Relaxed structures: In6P2AsSb3

In In6P2AsSb3, one Sb atom in 6 (site 3 of 3) was replaced by Te or Bi. All runs used one cell of 24 atoms, in which the atoms and the lattice relaxed.

In6P2AsSb3 (Pm), relaxed in mBEEF (VASP):
{"group": "Pm", "cell": {"a": 7.694, "b": 4.423, "c": 10.843, "beta": 90.28}, "sites": [["As", "1b", 0.8338, 0.5, 0.5826], ["In", "1a", 0.019, 0, 0.9896], ["In", "1a", 0.3452, 0, 0.3258], ["In", "1a", 0.6756, 0, 0.6614], ["In", "1b", 0.1566, 0.5, 0.6779], ["In", "1b", 0.4884, 0.5, 0.0107], ["In", "1b", 0.8147, 0.5, 0.3344], ["P", "1b", 0.1718, 0.5, 0.918], ["P", "1b", 0.4962, 0.5, 0.2509], ["Sb", "1a", 0.3316, 0, 0.5834], ["Sb", "1a", 0.6684, 0, 0.9187], ["Sb", "1a", 0.9987, 0, 0.2467]]}

Te substituting for Sb (site 3 of 3) in In6P2AsSb3 (Pm), 1 in 6, relaxed in r2SCAN (VASP):
24
Lattice="0 -8.9047 0 -7.7287 -4.4524 0.0126 0.018 4.4524 -10.8738" pbc="T T T"
In -4.035 -6.76 -10.72
In -4.035 -2.145 -10.72
Sb 0.003 -4.452 -8.165
P -3.869 -6.671 -8.136
Sb -7.709 -4.452 -8.15
P -3.869 -2.233 -8.136
In -5.021 -4.452 -7.34
In -5.018 0 -7.345
In -1.418 -6.687 -7.227
In -1.418 -2.218 -7.227
Sb -5.152 -8.905 -4.526
As -1.255 -6.662 -4.527
Sb -5.147 -4.452 -4.536
As -1.255 -2.243 -4.527
In -2.466 0 -3.781
In -2.497 -4.452 -3.687
In -6.496 -11.138 -3.506
In -6.496 -6.671 -3.506
P -6.44 -11.112 -0.899
Te -2.592 -8.905 -0.871
P -6.44 -6.697 -0.899
Sb -2.559 -4.452 -0.886
In -7.589 -8.905 -0.064
In -7.505 -4.452 -0.067

Te substituting for Sb (site 3 of 3) in In6P2AsSb3 (Pm), 1 in 6, relaxed in PBEsol (VASP):
24
Lattice="0 -8.8596 0 -7.6934 -4.4298 0.0135 0.0193 4.4298 -10.8102" pbc="T T T"
In -4.013 -6.725 -10.659
In -4.013 -2.135 -10.659
P -3.853 -6.637 -8.087
Sb -7.673 -4.43 -8.098
Sb 0.003 -4.43 -8.111
P -3.853 -2.223 -8.087
In -4.996 -4.43 -7.299
In -4.993 0 -7.307
In -1.415 -6.655 -7.187
In -1.415 -2.205 -7.187
Sb -5.129 -8.86 -4.502
As -1.248 -6.628 -4.501
Sb -5.123 -4.43 -4.51
As -1.248 -2.232 -4.501
In -2.457 0 -3.753
In -2.487 -4.43 -3.667
In -6.465 -11.082 -3.484
In -6.465 -6.637 -3.484
P -6.41 -11.055 -0.892
Te -2.578 -8.86 -0.862
P -6.41 -6.664 -0.892
Sb -2.542 -4.43 -0.881
In -7.55 -8.86 -0.061
In -7.471 -4.43 -0.064

Bi substituting for Sb (site 3 of 3) in In6P2AsSb3 (Pm), 1 in 6, relaxed in r2SCAN (VASP):
24
Lattice="0 -8.8734 0 -7.7122 -4.4367 0.0179 0.0253 4.4367 -10.8753" pbc="T T T"
In -3.984 -6.683 -10.741
In -3.984 -2.19 -10.741
Sb -7.681 -8.873 -8.171
Sb -7.687 -4.437 -8.161
P -3.862 -6.661 -8.132
P -3.862 -2.212 -8.132
In -5.005 -4.437 -7.321
In -5.011 0 -7.304
In -1.405 -6.649 -7.241
In -1.405 -2.224 -7.241
As -1.257 -6.642 -4.551
As -1.257 -2.231 -4.551
Sb -5.134 -8.873 -4.51
Sb -5.134 -4.437 -4.518
In -2.48 -4.437 -3.667
In -2.46 0 -3.729
In -6.49 -11.093 -3.491
In -6.49 -6.653 -3.491
P -6.416 -11.088 -0.884
Bi -2.576 -8.873 -0.88
P -6.416 -6.658 -0.884
Sb -2.573 -4.437 -0.869
In -7.58 -8.873 -0.081
In -7.543 -4.437 -0.086

Bi substituting for Sb (site 3 of 3) in In6P2AsSb3 (Pm), 1 in 6, relaxed in PBEsol (VASP):
24
Lattice="0 -8.829 0 -7.6766 -4.4145 0.0169 0.024 4.4145 -10.8161" pbc="T T T"
In -3.97 -6.652 -10.682
In -3.97 -2.177 -10.682
Sb -7.646 -8.829 -8.127
P -3.848 -6.629 -8.088
Sb -7.651 -4.415 -8.117
P -3.848 -2.2 -8.088
In -4.981 -4.415 -7.284
In -4.989 0 -7.263
In -1.403 -6.616 -7.207
In -1.403 -2.213 -7.207
Sb -5.112 -8.829 -4.484
As -1.251 -6.609 -4.528
Sb -5.109 -4.415 -4.496
As -1.251 -2.22 -4.528
In -2.451 0 -3.706
In -2.468 -4.415 -3.647
In -6.461 -11.039 -3.472
In -6.461 -6.619 -3.472
P -6.386 -11.033 -0.88
Bi -2.564 -8.829 -0.87
P -6.386 -6.625 -0.88
Sb -2.559 -4.415 -0.862
In -7.542 -8.829 -0.083
In -7.504 -4.415 -0.088

Bi substituting for Sb (site 3 of 3) in In6P2AsSb3 (Pm), 1 in 6, relaxed in mBEEF (VASP):
24
Lattice="0 -8.8606 0 -7.7181 -4.4303 0.0194 0.0275 4.4303 -10.8609" pbc="T T T"
In -3.993 -6.675 -10.726
In -3.993 -2.185 -10.726
Sb -7.664 -8.861 -8.16
Sb -7.668 -4.43 -8.15
P -3.838 -6.651 -8.121
P -3.838 -2.209 -8.121
In -4.989 -4.43 -7.311
In -4.995 0 -7.3
In -1.372 -6.641 -7.233
In -1.372 -2.22 -7.233
Sb -5.147 -8.861 -4.51
As -1.268 -6.641 -4.538
Sb -5.14 -4.43 -4.513
As -1.268 -2.219 -4.538
In -2.493 -4.43 -3.669
In -2.493 0 -3.693
In -6.5 -11.078 -3.493
In -6.5 -6.643 -3.493
P -6.429 -11.072 -0.883
Bi -2.59 -8.861 -0.861
P -6.429 -6.649 -0.883
Sb -2.59 -4.43 -0.874
In -7.611 -8.861 -0.079
In -7.569 -4.43 -0.088
